Relaxed structures: GaAl4As5

In GaAl4As5, a fraction x of the As atoms was replaced by P. Every composition used one cell of 10 atoms with 5 of these sites, and the atoms and the lattice relaxed.

GaAl4As2P3 (P1), relaxed in PBEsol (VASP):
10
Lattice="4.3858 -4.3885 -2.7743 -4.3858 4.388 -2.7736 4.3825 4.3852 2.7744" pbc="T T T"
Al 1.794 -0.9 -4.202
P 3.495 -1.735 -2.77
As 0.015 0 -2.775
As 1.738 3.51 -2.776
Ga 4.348 0.018 -1.428
Al 2.608 5.325 -1.385
Al 0.875 1.756 -1.301
P 2.647 0.855 -0.005
P 0.87 6.139 0.005
Al 3.524 2.568 1.383
